Relaxed structures: LaNi2PN

In LaNi2PN, every N atom was replaced by C or O. Each began in the structure of LaNi2PN, and the atoms and the lattice relaxed within its symmetry.

LaNi2PN (Cmcm), relaxed in optPBE-vdW (VASP):
{"group": "Cmcm", "cell": {"a": 3.664, "b": 11.29, "c": 6.838}, "sites": [["La", "4c", 0, 0.4596, 0.75], ["N", "4a", 0, 0, 0], ["Ni", "8f", 0, 0.175, 0.556], ["P", "4c", 0, 0.2691, 0.25]]}

LaNi2PN (Cmcm), relaxed in HISS+SOC (our DFT code):
{"group": "Cmcm", "cell": {"a": 3.594, "b": 11.274, "c": 6.668}, "sites": [["La", "4c", 0, 0.4597, 0.75], ["N", "4a", 0, 0, 0], ["Ni", "8f", 0, 0.1765, 0.5551], ["P", "4c", 0, 0.2665, 0.25]]}

LaNi2PN (Cmcm), relaxed in LDA (CP2K):
{"group": "Cmcm", "cell": {"a": 3.613, "b": 10.893, "c": 6.656}, "sites": [["La", "4c", 0, 0.457, 0.75], ["N", "4a", 0, 0, 0], ["Ni", "8f", 0, 0.1751, 0.5564], ["P", "4c", 0, 0.2704, 0.25]]}

LaNi2PC (Cmcm), relaxed in PBEsol (our DFT code):
{"group": "Cmcm", "cell": {"a": 3.785, "b": 10.717, "c": 6.755}, "sites": [["C", "4a", 0, 0, 0], ["La", "4c", 0, 0.4595, 0.75], ["Ni", "8f", 0, 0.1708, 0.5538], ["P", "4c", 0, 0.2709, 0.25]]}

LaNi2PC (Cmcm), relaxed in optPBE-vdW (VASP):
{"group": "Cmcm", "cell": {"a": 3.853, "b": 10.934, "c": 6.922}, "sites": [["C", "4a", 0, 0, 0], ["La", "4c", 0, 0.4599, 0.75], ["Ni", "8f", 0, 0.1694, 0.5521], ["P", "4c", 0, 0.2708, 0.25]]}

LaNi2PC (Cmcm), relaxed in HISS+SOC (our DFT code):
{"group": "Cmcm", "cell": {"a": 3.899, "b": 10.739, "c": 6.678}, "sites": [["C", "4a", 0, 0, 0], ["La", "4c", 0, 0.457, 0.75], ["Ni", "8f", 0, 0.1673, 0.5555], ["P", "4c", 0, 0.2679, 0.25]]}

LaNi2PC (Cmcm), relaxed in HSE06 (our DFT code):
{"group": "Cmcm", "cell": {"a": 3.873, "b": 10.774, "c": 6.719}, "sites": [["C", "4a", 0, 0, 0], ["La", "4c", 0, 0.4584, 0.75], ["Ni", "8f", 0, 0.1681, 0.5549], ["P", "4c", 0, 0.2693, 0.25]]}

LaNi2PO (Cmcm), relaxed in PBEsol (our DFT code):
{"group": "Cmcm", "cell": {"a": 3.611, "b": 11.221, "c": 6.598}, "sites": [["La", "4c", 0, 0.4557, 0.75], ["Ni", "8f", 0, 0.1832, 0.5599], ["O", "4a", 0, 0, 0], ["P", "4c", 0, 0.27, 0.25]]}

LaNi2PO (Cmcm), relaxed in optPBE-vdW (VASP):
{"group": "Cmcm", "cell": {"a": 3.665, "b": 11.508, "c": 6.719}, "sites": [["La", "4c", 0, 0.4548, 0.75], ["Ni", "8f", 0, 0.1847, 0.5602], ["O", "4a", 0, 0, 0], ["P", "4c", 0, 0.2702, 0.25]]}

LaNi2PO (Cmcm), relaxed in HISS+SOC (our DFT code):
{"group": "Cmcm", "cell": {"a": 3.627, "b": 11.408, "c": 6.542}, "sites": [["La", "4c", 0, 0.452, 0.75], ["Ni", "8f", 0, 0.1867, 0.5594], ["O", "4a", 0, 0, 0], ["P", "4c", 0, 0.2709, 0.25]]}

LaNi2PO (Cmcm), relaxed in HSE06 (our DFT code):
{"group": "Cmcm", "cell": {"a": 3.634, "b": 11.4, "c": 6.579}, "sites": [["La", "4c", 0, 0.4531, 0.75], ["Ni", "8f", 0, 0.1858, 0.5594], ["O", "4a", 0, 0, 0], ["P", "4c", 0, 0.2706, 0.25]]}

LaNi2PO (Cmcm), relaxed in LDA (CP2K):
{"group": "Cmcm", "cell": {"a": 3.589, "b": 11.134, "c": 6.557}, "sites": [["La", "4c", 0, 0.4558, 0.75], ["Ni", "8f", 0, 0.1839, 0.5603], ["O", "4a", 0, 0, 0], ["P", "4c", 0, 0.2702, 0.25]]}

LaNi2PC (Cmcm), held on the lattice of LaNi2PN, relaxed in r2SCAN (our DFT code):
{"group": "Cmcm", "cell": {"a": 3.64, "b": 11.178, "c": 6.743}, "sites": [["C", "4a", 0, 0, 0], ["La", "4c", 0, 0.4609, 0.75], ["Ni", "8f", 0, 0.1699, 0.5536], ["P", "4c", 0, 0.2702, 0.25]]}

LaNi2PC (Cmcm), held on the lattice of LaNi2PN, relaxed in PBEsol (our DFT code):
{"group": "Cmcm", "cell": {"a": 3.621, "b": 11.007, "c": 6.704}, "sites": [["C", "4a", 0, 0, 0], ["La", "4c", 0, 0.4602, 0.75], ["Ni", "8f", 0, 0.1702, 0.5539], ["P", "4c", 0, 0.2705, 0.25]]}

LaNi2PC (Cmcm), held on the lattice of LaNi2PN, relaxed in optPBE-vdW (VASP):
{"group": "Cmcm", "cell": {"a": 3.664, "b": 11.288, "c": 6.839}, "sites": [["C", "4a", 0, 0, 0], ["La", "4c", 0, 0.4605, 0.75], ["Ni", "8f", 0, 0.1688, 0.5534], ["P", "4c", 0, 0.2701, 0.25]]}

LaNi2PC (Cmcm), held on the lattice of LaNi2PN, relaxed in HISS+SOC (our DFT code):
{"group": "Cmcm", "cell": {"a": 3.594, "b": 11.272, "c": 6.668}, "sites": [["C", "4a", 0, 0, 0], ["La", "4c", 0, 0.4651, 0.75], ["Ni", "8f", 0, 0.1705, 0.5507], ["P", "4c", 0, 0.2655, 0.25]]}

LaNi2PC (Cmcm), held on the lattice of LaNi2PN, relaxed in HSE06 (our DFT code):
{"group": "Cmcm", "cell": {"a": 3.609, "b": 11.248, "c": 6.701}, "sites": [["C", "4a", 0, 0, 0], ["La", "4c", 0, 0.464, 0.75], ["Ni", "8f", 0, 0.1702, 0.5518], ["P", "4c", 0, 0.267, 0.25]]}
